Relaxed structures: Y2CuGa

The outermost plane of Ga on both faces of a (110) film of Y2CuGa was replaced by Al, In or Au. The film has 12 atoms in its cell. They relaxed, at the in-plane lattice that an earlier step gave it.

A (110) film of Y2CuGa, about 7 Å thick, relaxed in PBEsol (our DFT code):
12
Lattice="4.9367 0 0 0 6.9815 0 0 0 17.937" pbc="T T F"
Ga 2.468 0 6.394
Y 0 1.731 6.529
Y 0 5.251 6.529
Cu 2.468 3.491 6.838
Cu 0 0 8.968
Y 2.468 1.713 8.968
Ga 0 3.491 8.968
Y 2.468 5.269 8.968
Cu 2.468 3.491 11.099
Y 0 1.731 11.408
Y 0 5.251 11.408
Ga 2.468 0 11.543

A (110) film of Y2CuGa, about 7 Å thick, relaxed in SOGGA (VASP):
12
Lattice="4.9367 0 0 0 6.9815 0 0 0 17.937" pbc="T T F"
Ga 2.468 0 6.41
Y 0 1.729 6.535
Y 0 5.252 6.535
Cu 2.468 3.491 6.844
Cu 0 0 8.968
Y 2.468 1.712 8.968
Ga 0 3.491 8.968
Y 2.468 5.27 8.968
Cu 2.468 3.491 11.093
Y 0 1.729 11.402
Y 0 5.252 11.402
Ga 2.468 0 11.527

A (110) film of Y2CuGa, about 7 Å thick, relaxed in r2SCAN (GPAW):
12
Lattice="4.9367 0 0 0 6.9815 0 0 0 17.937" pbc="T T F"
Ga 2.468 0 6.34
Y 0 1.732 6.473
Y 0 5.249 6.473
Cu 2.468 3.491 6.79
Cu 0 0 8.968
Y 2.468 1.714 8.968
Ga 0 3.491 8.968
Y 2.468 5.267 8.968
Cu 2.468 3.491 11.147
Y 0 1.732 11.464
Y 0 5.249 11.464
Ga 2.468 0 11.597

A (110) film of Y2CuGa, about 7 Å thick, with Al for the outermost Ga, relaxed in PBEsol (our DFT code):
12
Lattice="4.9367 0 0 0 6.9815 0 0 0 18.1495" pbc="T T F"
Al 2.468 0 6.422
Y 0 1.753 6.636
Y 0 5.229 6.636
Cu 2.468 3.491 6.933
Cu 0 0 9.075
Y 2.468 1.713 9.075
Ga 0 3.491 9.075
Y 2.468 5.269 9.075
Cu 2.468 3.491 11.217
Y 0 1.753 11.513
Y 0 5.229 11.513
Al 2.468 0 11.728

A (110) film of Y2CuGa, about 7 Å thick, with Al for the outermost Ga, relaxed in SOGGA (VASP):
12
Lattice="4.9367 0 0 0 6.9815 0 0 0 18.1495" pbc="T T F"
Al 2.468 0 6.444
Y 0 1.752 6.641
Y 0 5.229 6.641
Cu 2.468 3.491 6.936
Cu 0 0 9.075
Y 2.468 1.713 9.075
Ga 0 3.491 9.075
Y 2.468 5.268 9.075
Cu 2.468 3.491 11.213
Y 0 1.752 11.509
Y 0 5.229 11.509
Al 2.468 0 11.706

A (110) film of Y2CuGa, about 7 Å thick, with Al for the outermost Ga, relaxed in r2SCAN (GPAW):
12
Lattice="4.9367 0 0 0 6.9815 0 0 0 18.1495" pbc="T T F"
Al 2.468 0 6.369
Y 0 1.753 6.585
Y 0 5.228 6.585
Cu 2.468 3.491 6.888
Cu 0 0 9.075
Y 2.468 1.714 9.075
Ga 0 3.491 9.075
Y 2.468 5.268 9.075
Cu 2.468 3.491 11.261
Y 0 1.753 11.564
Y 0 5.228 11.564
Al 2.468 0 11.78

A (110) film of Y2CuGa, about 7 Å thick, with In for the outermost Ga, relaxed in PBEsol (our DFT code):
12
Lattice="4.9367 0 0 0 6.9815 0 0 0 18.1495" pbc="T T F"
In 2.468 0 6.258
Y 0 1.786 6.631
Y 0 5.196 6.631
Cu 2.468 3.491 6.923
Cu 0 0 9.075
Y 2.468 1.724 9.075
Ga 0 3.491 9.075
Y 2.468 5.257 9.075
Cu 2.468 3.491 11.226
Y 0 1.786 11.518
Y 0 5.196 11.518
In 2.468 0 11.892

A (110) film of Y2CuGa, about 7 Å thick, with In for the outermost Ga, relaxed in SOGGA (VASP):
12
Lattice="4.9367 0 0 0 6.9815 0 0 0 18.1495" pbc="T T F"
In 2.468 0 6.285
Y 0 1.784 6.637
Y 0 5.197 6.637
Cu 2.468 3.491 6.926
Cu 0 0 9.075
Y 2.468 1.725 9.075
Ga 0 3.491 9.075
Y 2.468 5.257 9.075
Cu 2.468 3.491 11.224
Y 0 1.784 11.513
Y 0 5.197 11.513
In 2.468 0 11.865

A (110) film of Y2CuGa, about 7 Å thick, with In for the outermost Ga, relaxed in r2SCAN (GPAW):
12
Lattice="4.9367 0 0 0 6.9815 0 0 0 18.1495" pbc="T T F"
In 2.468 0 6.202
Y 0 1.785 6.58
Y 0 5.197 6.58
Cu 2.468 3.491 6.882
Cu 0 0 9.075
Y 2.468 1.724 9.075
Ga 0 3.491 9.075
Y 2.468 5.258 9.075
Cu 2.468 3.491 11.267
Y 0 1.785 11.569
Y 0 5.197 11.569
In 2.468 0 11.947

A (110) film of Y2CuGa, about 7 Å thick, with Au for the outermost Ga, relaxed in PBEsol (our DFT code):
12
Lattice="4.9367 0 0 0 6.9815 0 0 0 18.1495" pbc="T T F"
Y 0 1.741 6.625
Y 0 5.241 6.625
Au 2.468 0 6.768
Cu 2.468 3.491 6.907
Cu 0 0 9.075
Y 2.468 1.739 9.075
Ga 0 3.491 9.075
Y 2.468 5.243 9.075
Cu 2.468 3.491 11.243
Au 2.468 0 11.381
Y 0 1.741 11.524
Y 0 5.241 11.524

A (110) film of Y2CuGa, about 7 Å thick, with Au for the outermost Ga, relaxed in SOGGA (VASP):
12
Lattice="4.9367 0 0 0 6.9815 0 0 0 18.1495" pbc="T T F"
Y 0 1.738 6.634
Y 0 5.244 6.634
Au 2.468 0 6.784
Cu 2.468 3.491 6.911
Cu 0 0 9.075
Y 2.468 1.739 9.075
Ga 0 3.491 9.075
Y 2.468 5.242 9.075
Cu 2.468 3.491 11.238
Au 2.468 0 11.365
Y 0 1.738 11.516
Y 0 5.244 11.516

A (110) film of Y2CuGa, about 7 Å thick, with Au for the outermost Ga, relaxed in r2SCAN (GPAW):
12
Lattice="4.9367 0 0 0 6.9815 0 0 0 18.1495" pbc="T T F"
Y 0 1.747 6.565
Y 0 5.235 6.565
Au 2.468 0 6.727
Cu 2.468 3.491 6.851
Cu 0 0 9.075
Y 2.468 1.737 9.075
Ga 0 3.491 9.075
Y 2.468 5.245 9.075
Cu 2.468 3.491 11.299
Au 2.468 0 11.423
Y 0 1.747 11.585
Y 0 5.235 11.585
